Relaxed structures: NaOH

The amount of Ba in NaOH was varied, by putting it in place of one Na atom in cells of 48, 24 and 12 atoms. In each cell the atoms and the lattice relaxed.

Ba substituting for Na in NaOH (P21/m), 6.25% Ba, relaxed in r2SCAN (our DFT code):
48
Lattice="5.1472 0 6.0357 -1.6328 6.9004 6.1257 -1.6328 -6.9004 6.1257" pbc="T T T"
Ba 0.893 0.863 4.085
O -0.893 -0.971 4.715
O 2.692 -0.965 4.688
O -0.893 2.696 4.715
O -0.803 -4.342 4.965
Na 0.883 -2.674 5.088
O 0.974 0.863 6.888
Na -0.783 -0.855 7.034
Na 2.608 -0.932 6.983
Na -0.783 2.58 7.034
Na 2.608 2.657 6.983
Na -0.761 -4.249 7.217
Na -0.761 5.974 7.217
O 0.924 -2.565 7.383
O 0.924 4.29 7.383
O 4.419 0.863 7.573
H 0.947 0.863 7.858
H 3.726 0.863 8.246
H 0.902 -2.385 8.33
H 0.902 4.111 8.33
H 4.388 -2.645 8.361
H 1.303 -4.007 9.902
H 3.901 -1.085 9.858
H 3.901 2.81 9.858
H 1.303 5.732 9.902
H -2.427 -0.761 10.13
H 0.915 -0.74 10.08
H -2.427 2.486 10.13
H 0.915 2.465 10.08
O 1.06 -4.211 10.814
O 0.949 -0.864 11.037
O 0.949 2.589 11.037
O -2.436 -0.833 11.091
Na -0.75 -2.501 11.214
Na 2.723 -6.038 11.297
Na 2.669 -2.587 11.272
Na 2.553 0.863 11.251
Na 2.669 4.312 11.272
Na -0.727 0.863 11.394
Na 1.005 -0.952 13.283
Na 1.005 2.677 13.283
O 2.691 -2.596 13.528
O 2.602 0.863 13.521
O 2.691 4.321 13.528
O -0.843 0.863 13.858
H -0.077 0.863 14.445
H 2.755 -2.53 14.487
H 2.833 0.863 14.458

Ba substituting for Na in NaOH (P21/m), 6.25% Ba, relaxed in PBEsol (our DFT code):
48
Lattice="5.1805 0 5.8448 -1.6418 6.9382 5.9306 -1.6418 -6.9382 5.9306" pbc="T T T"
Ba 0.902 0.867 4.014
O -0.884 -0.984 4.543
O 2.708 -0.973 4.493
O -0.884 2.718 4.543
O -0.796 -4.367 4.737
Na 0.893 -2.698 4.891
O 0.973 0.867 6.725
Na 2.623 -0.951 6.785
Na 2.623 2.686 6.785
Na -0.793 -0.873 6.865
Na -0.793 2.607 6.865
Na -0.765 -4.264 7.004
Na -0.765 5.998 7.004
O 0.936 -2.591 7.215
O 0.936 4.326 7.215
O 4.465 0.867 7.37
H 0.982 0.867 7.706
H 3.75 0.867 8.038
H 4.413 -2.62 8.18
H 0.923 -2.377 8.168
H 0.923 4.111 8.168
H 1.222 -4.056 9.476
H 3.973 -1.029 9.467
H 3.973 2.764 9.467
H 1.222 5.79 9.476
H -2.443 -0.782 9.695
H 0.946 -0.703 9.678
H 0.946 2.438 9.678
H -2.443 2.517 9.695
O 1.066 -4.23 10.424
O 0.96 -0.871 10.64
O 0.96 2.605 10.64
O -2.438 -0.837 10.668
Na -0.749 -2.506 10.821
Na 2.756 -6.071 10.887
Na 2.69 -2.607 10.851
Na 2.568 0.867 10.894
Na 2.69 4.342 10.851
Na -0.731 0.867 10.999
Na 1.026 -0.973 12.895
Na 1.026 2.708 12.895
O 2.711 -2.612 13.139
O 2.711 4.347 13.139
O 2.586 0.867 13.18
O -0.877 0.867 13.447
H -0.085 0.867 14.015
H 2.772 -2.584 14.111
H 2.835 0.867 14.123

Ba substituting for Na in NaOH (P21/m), 12.5% Ba, spin-polarized, relaxed in r2SCAN (our DFT code):
24
Lattice="-1.8066 -3.4594 -7.4794 1.8066 -3.4594 7.4794 -5.0914 0 7.5644" pbc="T T T"
H -2.952 -4.641 -2.14
Ba -0.889 -2.595 -1.701
O -2.7 -4.42 -1.233
Na -0.877 -6.054 -0.917
Na -4.274 -2.595 -0.773
O -0.855 -2.595 0.876
Na -2.605 -4.373 1.12
O -0.841 -6.054 1.329
O -4.256 -2.595 1.441
H -0.852 -2.595 1.842
H -0.894 -6.054 2.292
H -4.156 -2.595 2.398
H -1.146 -4.007 5.339
H -3.904 -4.637 5.371
H -3.904 -0.552 5.371
O -0.893 -4.228 6.246
O -4.153 -4.424 6.281
O -4.153 -0.765 6.281
Na -2.561 -2.595 6.698
Na -4.189 -4.367 8.639
Na -0.799 -4.276 8.599
Na -4.189 -0.822 8.639
O -2.541 -2.595 8.906
H -2.515 -2.595 9.869

Ba substituting for Na in NaOH (P21/m), 12.5% Ba, spin-polarized, relaxed in PBEsol (our DFT code):
24
Lattice="-1.81 -3.4758 -7.3078 1.81 -3.4758 7.3078 -5.1182 0 7.3951" pbc="T T T"
H -2.947 -4.634 -2.176
Ba -0.889 -2.607 -1.577
O -2.705 -4.436 -1.25
Na -0.88 -6.083 -0.942
Na -4.306 -2.607 -0.797
O -0.859 -2.607 0.929
Na -2.627 -4.403 1.123
Na -6.01 -4.29 1.172
O -0.845 -6.083 1.321
O -4.269 -2.607 1.433
H -0.853 -2.607 1.906
H -0.904 -6.083 2.294
H -4.161 -2.607 2.401
H -1.137 -4.055 5.132
H -3.949 -4.629 5.172
H -3.949 -0.585 5.172
O -4.182 -4.437 6.101
O -0.895 -4.254 6.058
O -4.182 -0.776 6.101
Na -2.565 -2.607 6.508
Na -0.817 -4.287 8.431
Na -4.2 -4.399 8.48
O -2.56 -2.607 8.734
H -2.54 -2.607 9.707

Ba substituting for Na in NaOH (P21/m), 25% Ba, relaxed in r2SCAN (our DFT code):
12
Lattice="-3.6732 3.6777 -0.1615 -3.6732 -3.6777 -0.1615 2.2636 0 7.623" pbc="T T T"
O -4.649 0.919 0.998
Na -2.807 -0.924 1.084
Na -2.807 2.763 1.084
O -0.975 0.919 1.158
H -4.669 0.919 1.963
H -1.025 0.919 2.124
H -4.067 -0.915 5.138
H -0.394 -0.923 5.299
Ba -2.275 -2.758 6.122
O -4.106 -0.912 6.11
O -0.433 -0.927 6.272
Na -2.29 0.919 6.448

Ba substituting for Na in NaOH (P21/m), 25% Ba, relaxed in PBEsol (our DFT code):
12
Lattice="-3.6542 3.6585 -0.1284 -3.6542 -3.6585 -0.1284 2.1967 0 7.3134" pbc="T T T"
O -4.61 0.915 1.034
Na -2.784 -0.914 1.146
Na -2.784 2.744 1.146
O -0.962 0.915 1.217
H -4.637 0.915 2.01
H -1 0.915 2.196
H -4.119 -0.913 4.82
H -0.465 -0.916 4.948
O -4.15 -0.911 5.805
Ba -2.329 -2.744 5.939
O -0.496 -0.918 5.933
Na -2.337 0.915 6.146

Ba substituting for Na in NaOH (P21/m), 25% Ba, relaxed in PW91 (Quantum ESPRESSO):
12
Lattice="-3.7102 3.7153 -0.1549 -3.7102 -3.7153 -0.1549 2.2782 0 7.4984" pbc="T T T"
O -4.69 0.929 1.016
Na -2.836 -0.925 1.179
O -0.988 0.929 1.249
Na -2.836 2.783 1.179
H -4.728 0.929 1.999
H -1.022 0.929 2.235
H -4.119 -0.932 4.908
H -0.409 -0.926 5.063
O -4.156 -0.928 5.899
Ba -2.306 -2.786 6.075
O -0.446 -0.93 6.054
Na -2.317 0.929 6.275
